Relaxed structures: Rb2N3I

In Rb2N3I, every Rb atom was replaced by Na, K or Cs. Each began in the structure of Rb2N3I, and the atoms and the lattice relaxed within its symmetry.

Rb2N3I (P4/mbm), relaxed in HSE06 (VASP):
{"group": "P4/mbm", "cell": {"a": 6.34, "c": 8.17}, "sites": [["I", "2d", 0, 0.5, 0], ["N", "2c", 0, 0.5, 0.5], ["N", "4h", 0.131, 0.631, 0.5], ["Rb", "4e", 0, 0, 0.2637]]}

Rb2N3I (P4/mbm), relaxed in PBEsol (VASP):
{"group": "P4/mbm", "cell": {"a": 6.22, "c": 7.974}, "sites": [["I", "2d", 0, 0.5, 0], ["N", "2c", 0, 0.5, 0.5], ["N", "4h", 0.1348, 0.6348, 0.5], ["Rb", "4e", 0, 0, 0.263]]}

Na2N3I (P4/mbm), unstable to distortion according to a learned potential, relaxed in PBEsol (VASP):
{"group": "P4/mbm", "cell": {"a": 5.654, "c": 6.998}, "sites": [["I", "2d", 0, 0.5, 0], ["N", "2c", 0, 0.5, 0.5], ["N", "4h", 0.1478, 0.6478, 0.5], ["Na", "4e", 0, 0, 0.2715]]}

Na2N3I (P4/mbm), unstable to distortion according to a learned potential, relaxed in r2SCAN (VASP):
{"group": "P4/mbm", "cell": {"a": 5.669, "c": 7.032}, "sites": [["I", "2d", 0, 0.5, 0], ["N", "2c", 0, 0.5, 0.5], ["N", "4h", 0.147, 0.647, 0.5], ["Na", "4e", 0, 0, 0.2726]]}

K2N3I (P4/mbm), relaxed in PBEsol (VASP):
{"group": "P4/mbm", "cell": {"a": 6.028, "c": 7.636}, "sites": [["I", "2d", 0, 0.5, 0], ["K", "4e", 0, 0, 0.2652], ["N", "2c", 0, 0.5, 0.5], ["N", "4h", 0.139, 0.639, 0.5]]}

K2N3I (P4/mbm), relaxed in r2SCAN (VASP):
{"group": "P4/mbm", "cell": {"a": 6.074, "c": 7.693}, "sites": [["I", "2d", 0, 0.5, 0], ["K", "4e", 0, 0, 0.2657], ["N", "2c", 0, 0.5, 0.5], ["N", "4h", 0.1376, 0.6376, 0.5]]}

Cs2N3I (P4/mbm), held on the lattice of Rb2N3I, relaxed in HSE06 (VASP):
{"group": "P4/mbm", "cell": {"a": 6.34, "c": 8.17}, "sites": [["Cs", "4e", 0, 0, 0.2568], ["I", "2d", 0, 0.5, 0], ["N", "2c", 0, 0.5, 0.5], ["N", "4h", 0.1309, 0.6309, 0.5]]}

Cs2N3I (P4/mbm), held on the lattice of Rb2N3I, relaxed in PBEsol (VASP):
{"group": "P4/mbm", "cell": {"a": 6.22, "c": 7.974}, "sites": [["Cs", "4e", 0, 0, 0.2559], ["I", "2d", 0, 0.5, 0], ["N", "2c", 0, 0.5, 0.5], ["N", "4h", 0.1347, 0.6347, 0.5]]}

Cs2N3I (P4/mbm), held on the lattice of Rb2N3I, relaxed in r2SCAN (VASP):
{"group": "P4/mbm", "cell": {"a": 6.288, "c": 8.049}, "sites": [["Cs", "4e", 0, 0, 0.2564], ["I", "2d", 0, 0.5, 0], ["N", "2c", 0, 0.5, 0.5], ["N", "4h", 0.1328, 0.6328, 0.5]]}
